Crystal record: ZrPt2S6 (P-31m)

This crystal was built from ZrS2 (P-3m1) by replacing 66.7% of the Zr by Pt in an ordered pattern.

VASP relaxed the cell in r2SCAN+D3(BJ), with PBE PAW potentials (S, Zr_sv, Pt), a 450 eV cutoff, Gaussian smearing of 0.02 eV. A copy was also relaxed with the hybrid HSE06+D3(BJ) (VASP) and rev-vdW-DF2 (VASP).

Computing times, on virtual CPUs of a shared Intel Xeon server
Method | k-points | One run
r2SCAN+D3(BJ) (VASP) | 5×5×5 | 2.8 min on 1 CPU
rev-vdW-DF2 (VASP) | 5×5×5 | 1.9 min on 1 CPU
HSE06+D3(BJ) (VASP) | 3×3×3 | 2.6 min on 16 CPUs
sX-LDA (VASP) | 3×3×3 | 4.2 min on 16 CPUs
One run is the wall time to compute the 9-atom cell from scratch, at fixed geometry with those k-points, plus any analysis of its bands, orbitals and charges, which differs between methods. Semilocal runs correct the energies, forces and stresses of HSE06+D3(BJ) (VASP) and sX-LDA (VASP) for a coarse k-mesh, and a single run's time leaves them out.

A machine-learned potential finds that this structure, once disturbed, distorts and gains at least 20 meV per atom. Spin-orbit coupling is left out of the properties listed below, though the crystal holds Pt. The formation energy's elemental references include the S8 molecule. HSE06+D3(BJ) (VASP): In tests on layered crystals, this functional made a layer's own lattice about 1% too small, and put the layers about 3% too close. The HSE06+D3(BJ) k-mesh is coarse, which can put its gap about 0.05 eV off.

The crystal is trigonal (P-31m). Its primitive cell in POSCAR format:
ZrPt2S6
1.0
0 0 5.9366
0 6.0522 0
-5.2414 -3.0261 0
S Pt Zr
6 2 1
Direct
0.2354 0.3113 0.978
0.2354 0.6667 0.6887
0.2354 0.022 0.3333
0.7646 0.022 0.6887
0.7646 0.3113 0.3333
0.7646 0.6667 0.978
0 0 0
0 0.3333 0.6667
0 0.6667 0.3333

At 0 K, rev-vdW-DF2 finds it unstable, with imaginary vibration at the zone centre (down to 100i cm⁻¹).

Property | r2SCAN+D3(BJ) | HSE06+D3(BJ) | rev-vdW-DF2
Band gap (eV) | 1.20 | 1.80 | 0.91
Formation energy (eV/atom) | −0.865 | −0.861 | −0.796
Volume per atom (Å³) | 20.92 | 19.67 | 20.95
Bulk modulus (GPa) | 37 | n/a | 35

In r2SCAN+D3(BJ) the gap is indirect; the valence edge is mainly S p and Pt d; the conduction edge is mainly Pt d and S p. The tight-binding model GFN1-xTB has no result, as it relaxes the crystal to another structure.